Relaxed structures: Ca2MnBr6

In a sheet of Ca2MnBr6, one Br atom in 18 (next to 2 Ca and 1 Mn) was replaced by S, Se or Te. All runs used one cell of 27 atoms, in which the atoms and the in-plane lattice relaxed.

A sheet of Ca2MnBr6, spin-polarized, relaxed in r2SCAN (our DFT code):
27
Lattice="2.3323 -12.1143 0 9.3578 8.0833 0 0 0 16.2389" pbc="T T F"
Br 6.258 -7.171 6.522
Br 5.481 -3.133 6.522
Br 4.703 0.905 6.522
Br 2.956 -9.9 6.608
Br 2.179 -5.862 6.608
Br 9.517 -4.449 6.593
Br 1.401 -1.824 6.608
Br 8.739 -0.411 6.593
Br 7.962 3.627 6.593
Ca 5.387 -9.432 8.09
Mn 1.555 -8.076 8.119
Ca 4.61 -5.394 8.09
Mn 0.777 -4.038 8.119
Ca 7.858 -2.675 8.148
Ca 3.833 -1.356 8.09
Mn 0 0 8.119
Ca 7.08 1.363 8.148
Ca 6.303 5.401 8.148
Br 3.728 -7.658 9.646
Br 2.951 -3.62 9.646
Br 10.289 -2.207 9.631
Br 2.173 0.418 9.646
Br 9.511 1.831 9.631
Br 8.734 5.869 9.631
Br 6.987 -4.936 9.717
Br 6.21 -0.898 9.717
Br 5.432 3.14 9.717

A sheet of Ca2MnBr6, spin-polarized, relaxed in PBEsol (our DFT code):
27
Lattice="2.296 -11.9256 0 9.218 7.9585 0 0 0 16.2389" pbc="T T F"
Br 6.167 -7.058 6.523
Br 5.401 -3.083 6.523
Br 4.636 0.893 6.523
Br 2.894 -9.749 6.619
Br 2.129 -5.774 6.619
Br 9.386 -4.377 6.594
Br 1.364 -1.799 6.619
Br 8.621 -0.401 6.594
Br 7.856 3.574 6.594
Ca 5.3 -9.286 8.09
Mn 1.531 -7.95 8.119
Ca 4.535 -5.311 8.09
Mn 0.765 -3.975 8.119
Ca 7.745 -2.631 8.149
Ca 3.769 -1.336 8.09
Mn 0 0 8.119
Ca 6.98 1.344 8.149
Ca 6.214 5.319 8.149
Br 3.658 -7.541 9.645
Br 2.893 -3.566 9.645
Br 10.15 -2.168 9.62
Br 2.128 0.41 9.645
Br 9.385 1.807 9.62
Br 8.62 5.782 9.62
Br 6.878 -4.86 9.716
Br 6.113 -0.884 9.716
Br 5.347 3.091 9.716

A sheet of Ca2MnBr6, spin-polarized, relaxed in HISS (our DFT code):
27
Lattice="2.3481 -12.1961 0 9.4212 8.1379 0 0 0 16.2389" pbc="T T F"
Br 6.302 -7.219 6.545
Br 5.519 -3.154 6.545
Br 4.736 0.912 6.545
Br 2.979 -9.967 6.619
Br 2.196 -5.901 6.619
Br 9.578 -4.48 6.614
Br 1.414 -1.836 6.619
Br 8.795 -0.415 6.614
Br 8.013 3.651 6.614
Ca 5.423 -9.496 8.087
Mn 1.565 -8.131 8.119
Ca 4.64 -5.431 8.087
Mn 0.783 -4.065 8.119
Ca 3.858 -1.365 8.087
Mn 0 0 8.119
Ca 7.912 -2.693 8.152
Ca 7.129 1.373 8.152
Ca 6.346 5.438 8.152
Br 3.757 -7.709 9.625
Br 2.974 -3.643 9.625
Br 10.356 -2.222 9.62
Br 2.191 0.422 9.625
Br 9.573 1.843 9.62
Br 8.79 5.908 9.62
Br 7.033 -4.97 9.694
Br 6.25 -0.905 9.694
Br 5.468 3.161 9.694

A sheet of Ca2MnBr6, spin-polarized, relaxed in HSE06 (VASP):
27
Lattice="2.3487 -12.1994 0 9.4198 8.1394 0 0 0 16.2389" pbc="T T F"
Br 6.301 -7.221 6.532
Br 5.518 -3.155 6.532
Br 4.735 0.912 6.532
Br 2.975 -9.97 6.614
Br 2.192 -5.904 6.614
Br 9.582 -4.481 6.603
Br 1.409 -1.837 6.614
Br 8.799 -0.415 6.603
Br 8.016 3.652 6.603
Ca 5.422 -9.499 8.088
Mn 1.566 -8.133 8.119
Ca 4.639 -5.433 8.088
Mn 0.783 -4.066 8.119
Ca 3.856 -1.366 8.088
Mn 0 0 8.119
Ca 7.912 -2.694 8.151
Ca 7.129 1.373 8.151
Ca 6.346 5.439 8.151
Br 3.752 -7.712 9.636
Br 2.97 -3.645 9.636
Br 10.359 -2.223 9.625
Br 2.187 0.421 9.636
Br 9.576 1.844 9.625
Br 8.793 5.91 9.625
Br 7.034 -4.972 9.707
Br 6.251 -0.905 9.707
Br 5.468 3.161 9.707

S substituting for Br (next to 2 Ca and 1 Mn) in a sheet of Ca2MnBr6, 1 in 18, spin-polarized, relaxed in r2SCAN (our DFT code):
27
Lattice="2.3248 -12.0754 0 9.2897 8.05 0 0 0 16.2389" pbc="T T F"
Br 6.246 -7.155 6.538
Br 5.468 -3.113 6.538
Br 4.709 0.907 6.481
Br 2.911 -9.903 6.568
Br 2.158 -5.846 6.605
Br 1.351 -1.799 6.568
Br 8.679 -0.426 6.613
Br 7.9 3.618 6.613
Br 9.591 -4.415 6.704
Ca 5.327 -9.466 8.09
Ca 4.59 -5.378 8.083
Ca 3.756 -1.308 8.09
Mn 0.142 0.027 8.114
Mn 10.835 0.001 8.141
Mn 10.06 4.022 8.141
Ca 7.807 -2.66 8.205
Ca 7.016 1.351 8.159
Ca 6.261 5.369 8.205
S 1.964 0.378 9.332
Br 3.706 -7.637 9.637
Br 2.931 -3.608 9.637
Br 10.274 -2.232 9.632
Br 8.711 5.887 9.632
Br 6.138 -0.887 9.746
Br 9.437 1.817 9.655
Br 5.37 3.102 9.746
Br 6.942 -4.925 9.753

S substituting for Br (next to 2 Ca and 1 Mn) in a sheet of Ca2MnBr6, 1 in 18, spin-polarized, relaxed in PBEsol (our DFT code):
27
Lattice="2.288 -11.8841 0 9.1484 7.9236 0 0 0 16.2389" pbc="T T F"
Br 6.155 -7.041 6.542
Br 5.388 -3.062 6.542
Br 4.633 0.892 6.486
Br 2.847 -9.741 6.579
Br 2.11 -5.756 6.613
Br 1.315 -1.782 6.579
Br 8.555 -0.418 6.611
Br 7.788 3.564 6.611
Br 9.472 -4.339 6.713
Ca 5.234 -9.316 8.09
Ca 4.513 -5.293 8.085
Ca 3.689 -1.291 8.09
Mn 0.14 0.027 8.118
Mn 10.672 -0.002 8.133
Mn 9.908 3.964 8.133
Ca 7.693 -2.615 8.208
Ca 6.912 1.331 8.16
Ca 6.172 5.285 8.208
S 1.912 0.368 9.329
Br 3.635 -7.518 9.64
Br 2.872 -3.554 9.64
Br 10.141 -2.201 9.615
Br 9.31 1.793 9.637
Br 8.599 5.809 9.615
Br 6.039 -0.874 9.746
Br 5.283 3.054 9.746
Br 6.832 -4.847 9.755

S substituting for Br (next to 2 Ca and 1 Mn) in a sheet of Ca2MnBr6, 1 in 18, spin-polarized, relaxed in HSE06 (VASP):
27
Lattice="2.3426 -12.1678 0 9.3847 8.1162 0 0 0 16.2389" pbc="T T F"
Br 6.303 -7.199 6.545
Br 5.523 -3.143 6.545
Br 4.775 0.919 6.482
Br 2.944 -9.994 6.588
Br 2.172 -5.891 6.63
Br 1.366 -1.795 6.588
Br 8.775 -0.425 6.627
Br 7.99 3.652 6.627
Br 9.628 -4.456 6.689
Ca 5.397 -9.524 8.071
Ca 4.628 -5.418 8.088
Ca 3.817 -1.321 8.071
Mn 0.1 0.019 8.09
Ca 7.883 -2.68 8.205
Mn 10.936 0.003 8.162
Ca 7.099 1.367 8.161
Mn 10.155 4.058 8.162
Ca 6.325 5.415 8.205
S 2.017 0.388 9.305
Br 3.747 -7.704 9.625
Br 2.962 -3.623 9.625
Br 10.353 -2.229 9.634
Br 8.785 5.914 9.634
Br 7.003 -4.961 9.743
Br 6.199 -0.888 9.731
Br 9.532 1.835 9.663
Br 5.426 3.126 9.731

Se substituting for Br (next to 2 Ca and 1 Mn) in a sheet of Ca2MnBr6, 1 in 18, spin-polarized, relaxed in r2SCAN (our DFT code):
27
Lattice="2.3292 -12.0977 0 9.3267 8.0687 0 0 0 16.2389" pbc="T T F"
Br 6.266 -7.163 6.515
Br 5.488 -3.121 6.515
Br 4.727 0.91 6.479
Br 2.928 -9.942 6.607
Br 2.16 -5.857 6.593
Br 1.357 -1.779 6.607
Br 8.721 -0.424 6.602
Br 7.941 3.632 6.602
Br 9.6 -4.425 6.687
Ca 5.366 -9.458 8.081
Ca 4.601 -5.387 8.058
Ca 3.8 -1.324 8.081
Mn 10.877 0.005 8.135
Ca 7.051 1.358 8.142
Mn 10.101 4.034 8.135
Ca 7.83 -2.666 8.179
Mn 0.087 0.017 8.158
Ca 6.28 5.383 8.179
Se 1.999 0.385 9.537
Br 3.717 -7.638 9.619
Br 2.944 -3.626 9.619
Br 10.277 -2.224 9.636
Br 9.474 1.824 9.64
Br 8.717 5.88 9.636
Br 6.957 -4.934 9.724
Br 6.178 -0.887 9.728
Br 5.407 3.117 9.728

Se substituting for Br (next to 2 Ca and 1 Mn) in a sheet of Ca2MnBr6, 1 in 18, spin-polarized, relaxed in PBEsol (our DFT code):
27
Lattice="2.2916 -11.9027 0 9.1765 7.9387 0 0 0 16.2389" pbc="T T F"
Br 6.172 -7.044 6.519
Br 5.407 -3.07 6.519
Br 4.647 0.895 6.479
Br 2.859 -9.777 6.612
Br 2.111 -5.766 6.601
Br 1.317 -1.763 6.612
Br 8.588 -0.417 6.601
Br 7.819 3.576 6.601
Br 9.487 -4.345 6.707
Ca 5.266 -9.308 8.076
Mn 1.528 -7.937 8.126
Ca 4.522 -5.301 8.063
Mn 0.763 -3.966 8.126
Ca 3.725 -1.305 8.076
Ca 6.939 1.336 8.143
Ca 7.711 -2.62 8.187
Mn 0.098 0.019 8.163
Ca 6.187 5.296 8.187
Se 1.937 0.373 9.532
Br 3.643 -7.52 9.622
Br 2.882 -3.567 9.622
Br 10.14 -2.191 9.621
Br 9.338 1.798 9.623
Br 8.602 5.799 9.621
Br 6.843 -4.854 9.73
Br 6.069 -0.873 9.728
Br 5.311 3.064 9.728

Se substituting for Br (next to 2 Ca and 1 Mn) in a sheet of Ca2MnBr6, 1 in 18, spin-polarized, relaxed in HSE06 (VASP):
27
Lattice="2.3487 -12.1995 0 9.4479 8.1448 0 0 0 16.2389" pbc="T T F"
Br 6.335 -7.208 6.519
Br 5.555 -3.155 6.519
Br 4.805 0.925 6.488
Br 2.971 -10.039 6.646
Br 2.18 -5.906 6.62
Br 1.38 -1.775 6.646
Br 8.843 -0.418 6.615
Br 8.055 3.672 6.615
Br 9.639 -4.47 6.657
Ca 5.457 -9.508 8.066
Ca 4.648 -5.431 8.062
Ca 3.886 -1.345 8.066
Mn 0.003 0 8.146
Ca 7.159 1.378 8.14
Ca 7.923 -2.685 8.172
Mn 11.009 0.009 8.155
Mn 10.225 4.079 8.155
Ca 6.36 5.435 8.172
Se 2.075 0.4 9.494
Br 3.766 -7.708 9.609
Br 2.984 -3.645 9.609
Br 10.364 -2.213 9.642
Br 9.597 1.848 9.644
Br 8.801 5.902 9.642
Br 7.034 -4.972 9.706
Br 6.265 -0.887 9.71
Br 5.488 3.149 9.71

Te substituting for Br (next to 2 Ca and 1 Mn) in a sheet of Ca2MnBr6, 1 in 18, spin-polarized, relaxed in r2SCAN (our DFT code):
27
Lattice="2.3368 -12.1376 0 9.3672 8.0972 0 0 0 16.2389" pbc="T T F"
Br 6.287 -7.194 6.481
Br 5.504 -3.124 6.481
Br 4.731 0.911 6.496
Br 2.162 -5.877 6.561
Br 9.606 -4.444 6.648
Br 8.771 -0.421 6.583
Br 7.987 3.647 6.583
Br 2.955 -9.996 6.662
Br 1.369 -1.759 6.662
Ca 4.617 -5.405 8.007
Ca 5.408 -9.456 8.088
Mn 1.562 -8.084 8.113
Mn 0.786 -4.051 8.113
Ca 7.859 -2.681 8.132
Ca 3.847 -1.35 8.088
Ca 7.09 1.365 8.119
Ca 6.302 5.407 8.132
Mn 0.011 0.002 8.219
Br 3.724 -7.63 9.591
Br 2.962 -3.671 9.591
Br 10.281 -2.224 9.635
Br 9.518 1.832 9.612
Br 8.72 5.882 9.635
Br 6.976 -4.951 9.673
Br 6.239 -0.894 9.703
Br 5.461 3.147 9.703
Te 2.051 0.395 9.915

Te substituting for Br (next to 2 Ca and 1 Mn) in a sheet of Ca2MnBr6, 1 in 18, spin-polarized, relaxed in PBEsol (our DFT code):
27
Lattice="2.2988 -11.94 0 9.2153 7.9655 0 0 0 16.2389" pbc="T T F"
Br 6.196 -7.066 6.484
Br 5.429 -3.079 6.484
Br 4.657 0.897 6.482
Br 2.112 -5.785 6.576
Br 8.635 -0.416 6.584
Br 7.863 3.592 6.584
Br 2.881 -9.833 6.665
Br 9.508 -4.361 6.691
Br 1.323 -1.74 6.665
Ca 4.536 -5.318 8.017
Ca 5.309 -9.305 8.066
Mn 1.536 -7.957 8.11
Mn 0.771 -3.982 8.11
Ca 7.738 -2.632 8.149
Ca 3.773 -1.329 8.066
Ca 6.976 1.343 8.119
Ca 6.208 5.317 8.149
Mn 0.035 0.007 8.235
Br 3.654 -7.519 9.592
Br 2.9 -3.602 9.592
Br 10.139 -2.179 9.627
Br 9.378 1.806 9.6
Br 8.605 5.788 9.627
Br 6.86 -4.871 9.684
Br 6.119 -0.877 9.702
Br 5.356 3.086 9.702
Te 1.971 0.379 9.865

Te substituting for Br (next to 2 Ca and 1 Mn) in a sheet of Ca2MnBr6, 1 in 18, spin-polarized, relaxed in HSE06 (VASP):
27
Lattice="2.3526 -12.2194 0 9.4534 8.1562 0 0 0 16.2389" pbc="T T F"
Br 6.335 -7.242 6.496
Br 5.545 -3.143 6.496
Br 4.783 0.921 6.511
Br 2.18 -5.916 6.574
Br 9.634 -4.481 6.61
Br 8.856 -0.418 6.595
Br 8.067 3.677 6.595
Br 2.989 -10.066 6.674
Br 1.391 -1.763 6.674
Ca 4.652 -5.44 8.013
Ca 5.461 -9.518 8.095
Mn 1.574 -8.138 8.118
Mn 0.793 -4.078 8.118
Ca 7.926 -2.695 8.129
Ca 3.889 -1.354 8.095
Ca 7.163 1.379 8.123
Ca 6.359 5.446 8.129
Mn 11.757 -4.073 8.165
Br 3.754 -7.684 9.586
Br 2.985 -3.69 9.586
Br 10.37 -2.241 9.622
Br 9.608 1.85 9.611
Br 8.797 5.931 9.622
Br 7.037 -4.981 9.662
Br 6.302 -0.896 9.696
Br 5.519 3.172 9.696
Te 2.103 0.405 9.934
